Crystal record: Ni5Se8 (C2/m)

The starting structure is that of V5Te8 (C2/m), with Te replaced by Se and V replaced by Ni.

Method
VASP relaxed the cell in PBE, with PBE PAW potentials (Ni, Se), a 450 eV cutoff, Gaussian smearing of 0.1 eV. A copy was also relaxed with the machine-learned potential PET-OMat-S.

Computing times, on virtual CPUs of a shared server
Method | k-points | One run
PBE (VASP) | 6×6×5 | 2.7 min on 4 CPUs
r2SCAN+rVV10 (VASP) | 6×6×5 | 6.7 min on 16 CPUs
PET-OMat-S | n/a | under 1 s on 1 CPU
One run is the wall time to compute the 13-atom cell from scratch, at fixed geometry with those k-points, plus any analysis of its bands, orbitals and charges, which differs between methods.

The density of states is a broadened average over interpolated bands, and can be 20% or more from the value at the Fermi level itself. The properties listed below are for a state with no moment on Ni.

Structure
{"space_group": "C2/m (No. 12)", "abc_angstrom": [10.229, 7.211, 8.043], "angles": [90, 128.76, 90], "sites": [["Ni", "4h", 0, 0.2609, 0.5], ["Ni", "4i", 0.2621, 0, 0.0074], ["Ni", "2a", 0, 0, 0], ["Se", "4i", 0.5415, 0, 0.3311], ["Se", "8j", 0.2118, 0.2502, 0.1703], ["Se", "4i", 0.0287, 0, 0.3308]]}

Properties
Method | Formation energy (eV/atom) | Volume per atom (Å³) | Bulk modulus (GPa) | Density of states within 0.4 eV of E_F (states/eV per atom)
PBE | −0.278 | 17.79 | n/a | 0.60
PET-OMat-S | −0.277 | 17.58 | 66 | n/a

It has no band gap in PBE, and the states at the Fermi level are mainly Ni d and Se p.

Stability
At 0 K, PET-OMat-S finds no imaginary vibration in a supercell of 52 atoms.